Relaxed structures: TiMnFe2Ir2Al2

One point defect at a time was put into TiMnFe2Ir2Al2: Fe-on-Al antisite (site 2 of 2); Ti vacancy; Ir-on-Fe antisite. The perfect cell has 32 atoms. Its lattice was held, and the atoms relaxed.

TiMnFe2Ir2Al2 (P-4m2), spin-polarized, relaxed in r2SCAN (doubtful):
{"group": "P-4m2", "cell": {"a": 4.272, "c": 5.948}, "sites": [["Al", "1b", 0.5, 0.5, 0], ["Al", "1d", 0, 0, 0.5], ["Fe", "2g", 0, 0.5, 0.2526], ["Ir", "2g", 0, 0.5, 0.748], ["Mn", "1c", 0.5, 0.5, 0.5], ["Ti", "1a", 0, 0, 0]]}

A neutral Fe-on-Al antisite (site 2 of 2) in TiMnFe2Ir2Al2 (P-4m2), 32-atom cell, spin-polarized, relaxed in r2SCAN (doubtful):
{"group": "I-4m2", "cell": {"a": 8.544, "c": 11.897}, "sites": [["Al", "2b", 0, 0, 0.5], ["Al", "4f", 0, 0.5, 0.001], ["Al", "8h", 0.2499, 0.2501, 0.75], ["Fe", "2a", 0, 0, 0], ["Fe", "8i", 0, 0.2442, 0.8796], ["Fe", "8i", 0, 0.2496, 0.3756], ["Ir", "8i", 0, 0.2502, 0.124], ["Ir", "8i", 0, 0.251, 0.6248], ["Mn", "8g", 0.2489, 0.2489, 0.5], ["Ti", "2c", 0, 0.5, 0.25], ["Ti", "2d", 0, 0.5, 0.75], ["Ti", "4e", 0, 0, 0.2502]]}

A neutral Fe-on-Al antisite (site 2 of 2) in TiMnFe2Ir2Al2 (P-4m2), 32-atom cell, spin-polarized, relaxed in PBEsol:
{"group": "I-4m2", "cell": {"a": 8.303, "c": 11.725}, "sites": [["Al", "2b", 0, 0, 0.5], ["Al", "4f", 0, 0.5, 0.5002], ["Al", "8h", 0.2496, 0.2504, 0.75], ["Fe", "2a", 0, 0, 0], ["Fe", "8i", 0, 0.2444, 0.8823], ["Fe", "8i", 0, 0.2492, 0.3783], ["Ir", "8i", 0, 0.2491, 0.6226], ["Ir", "8i", 0, 0.2515, 0.123], ["Mn", "8g", 0.2495, 0.2495, 0], ["Ti", "2c", 0, 0.5, 0.25], ["Ti", "2d", 0, 0.5, 0.75], ["Ti", "4e", 0, 0, 0.2489]]}

A neutral Ti vacancy in TiMnFe2Ir2Al2 (P-4m2), 32-atom cell, spin-polarized, relaxed in r2SCAN (doubtful):
{"group": "I-4m2", "cell": {"a": 8.544, "c": 11.897}, "sites": [["Al", "2c", 0, 0.5, 0.25], ["Al", "2d", 0, 0.5, 0.75], ["Al", "4e", 0, 0, 0.2499], ["Al", "8g", 0.2474, 0.2474, 0.5], ["Fe", "8i", 0, 0.2244, 0.1121], ["Fe", "8i", 0, 0.2485, 0.6268], ["Ir", "8i", 0, 0.2508, 0.3744], ["Ir", "8i", 0, 0.2527, 0.875], ["Mn", "8h", 0.2472, 0.2529, 0.25], ["Ti", "2b", 0, 0, 0.5], ["Ti", "4f", 0, 0.5, 0.5011]]}

A neutral Ti vacancy in TiMnFe2Ir2Al2 (P-4m2), 32-atom cell, spin-polarized, relaxed in PBEsol (doubtful):
{"group": "I-4m2", "cell": {"a": 8.303, "c": 11.725}, "sites": [["Al", "2c", 0, 0.5, 0.25], ["Al", "2d", 0, 0.5, 0.75], ["Al", "4e", 0, 0, 0.2462], ["Al", "8g", 0.2457, 0.2457, 0], ["Fe", "8i", 0, 0.2472, 0.6287], ["Fe", "8i", 0, 0.2505, 0.1305], ["Ir", "8i", 0, 0.2496, 0.373], ["Ir", "8i", 0, 0.2499, 0.8728], ["Mn", "8h", 0.2499, 0.2501, 0.75], ["Ti", "2b", 0, 0, 0.5], ["Ti", "4f", 0, 0.5, 0.5004]]}

A neutral Ir-on-Fe antisite in TiMnFe2Ir2Al2 (P-4m2), 32-atom cell, spin-polarized, relaxed in r2SCAN (doubtful):
32
Lattice="-4.2721 4.2721 5.9485 4.2721 4.2721 5.9485 -4.2721 4.2721 -5.9485" pbc="T T T"
Fe -2.131 4.269 -1.504
Ir -4.272 6.408 -1.484
Al -6.398 6.408 0.004
Al -2.146 6.408 0.004
Ir 0 2.136 1.51
Ir -2.135 4.279 1.501
Fe -4.272 6.408 1.494
Fe 0 6.408 1.49
Ir -6.41 8.538 1.501
Ir -2.135 8.538 1.501
Al 0 4.282 2.984
Mn -2.132 6.408 2.972
Mn 2.132 6.408 2.972
Al 0 8.534 2.984
Al -4.272 8.568 2.955
Mn -6.355 10.68 2.993
Mn -2.189 10.68 2.993
Fe -2.141 4.275 4.445
Fe 2.141 4.275 4.445
Ir -4.272 6.408 4.431
Ir 0 6.408 4.432
Fe -2.141 8.541 4.445
Ir -4.272 10.68 4.478
Ti -4.272 8.566 5.925
Ti -4.272 12.794 5.925
Ti 0 4.296 5.954
Al -2.108 6.408 5.958
Al 2.108 6.408 5.958
Ti 0 8.52 5.954
Fe 0 6.408 7.446
Ir -2.137 8.551 7.45
Al 0 8.52 8.904

A neutral Ir-on-Fe antisite in TiMnFe2Ir2Al2 (P-4m2), 32-atom cell, spin-polarized, relaxed in PBEsol:
32
Lattice="-4.1516 4.1516 5.8625 4.1516 4.1516 5.8625 -4.1516 4.1516 -5.8625" pbc="T T T"
Mn -2.076 2.076 -2.932
Fe -2.072 4.151 -1.503
Ir -4.152 6.227 -1.487
Ti -4.152 4.154 0.004
Al -6.214 6.227 0.008
Al -2.089 6.227 0.008
Ti -4.152 8.301 0.004
Ir 0 2.076 1.498
Ir -2.077 4.154 1.489
Fe -4.152 6.227 1.505
Fe 0 6.227 1.496
Ir -6.226 8.301 1.489
Ir -2.077 8.301 1.489
Al -4.152 4.159 2.923
Mn -2.075 6.227 2.931
Al -4.152 8.296 2.923
Al 0 4.19 2.952
Al 0 8.265 2.952
Mn -6.181 10.379 2.965
Mn -2.122 10.379 2.965
Fe -2.079 4.152 4.359
Fe 2.079 4.152 4.359
Ir -4.152 6.227 4.368
Ir 0 6.227 4.379
Fe -2.079 8.303 4.359
Ir -4.152 10.379 4.376
Al -2.052 6.227 5.84
Al 2.052 6.227 5.84
Ti -4.152 8.347 5.829
Ti -4.152 12.412 5.829
Fe 0 6.227 7.368
Ir -2.075 8.306 7.352
